Crystal record: CsKH6GeO6 (R3)

This crystal was derived from K2H6SnO6 (R-3) by replacing 50% of the K by Cs in an ordered pattern, then replacing Sn by Ge. Relaxed with r2SCAN (GPAW) in place of r2SCAN (VASP), this cell has proportions that differ by 2%, so its geometry is uncertain.

The geometry is from r2SCAN (VASP, 520 eV cutoff) under symmetry constraints. Single-point runs followed with the hybrid HSE06@PBE (GPAW). Values from PBE (Quantum ESPRESSO) follow a separate relaxation.

Computing times, on virtual CPUs of a shared server
Method | k-points | One run
r2SCAN (VASP) | 4×4×4 | not given
r2SCAN (GPAW) | 4×4×4 | 5.1 min on 2 CPUs
PBE (Quantum ESPRESSO) | 4×4×4 | not given
SCAN (GPAW) | 4×4×4 | 4.4 min on 4 CPUs
HSE06@PBE (GPAW) | 3×3×3 | 81 s on 4 CPUs
One run is the wall time to compute the 15-atom cell from scratch, at fixed geometry with those k-points, plus any analysis of its bands, orbitals and charges, which differs between methods.

The crystal is trigonal (R3). Its primitive cell in extended XYZ format, in Å:
15
Lattice="-3.4194 -1.9742 4.1114 3.4194 -1.9742 4.1114 0 3.9484 4.1114" pbc="T T T"
H -1.719 -1.501 5.708
H -0.44 2.239 5.708
H 2.159 -0.738 5.708
H 1.67 1.553 6.611
H 0.51 -2.223 6.611
H -2.18 0.669 6.611
O -2.302 -0.9 5.212
O 0.372 2.444 5.212
O 1.93 -1.544 5.212
O 2.228 0.932 7.114
O -0.307 -2.396 7.114
O -1.922 1.464 7.114
Cs 0 0 3.76
K 0 0 8.66
Ge 0 0 12.319

Ge has 6 O at 1.91 to 1.92 Å.

Band gap (eV): r2SCAN gives 4.59, HSE06@PBE gives 5.77, PBE gives 3.84
Formation energy (eV/atom): r2SCAN gives −1.423, PBE gives −1.299
Volume per atom (Å³): r2SCAN gives 11.10, PBE gives 11.78
Harmonic-mean electron mass (m_e): r2SCAN gives 0.424, PBE gives 0.435

In r2SCAN the gap is indirect; the valence edge is mainly O p; the conduction edge is mainly O s and Ge s.

At 0 K, the machine-learned potential SevenNet-0 finds no imaginary vibration at the zone centre.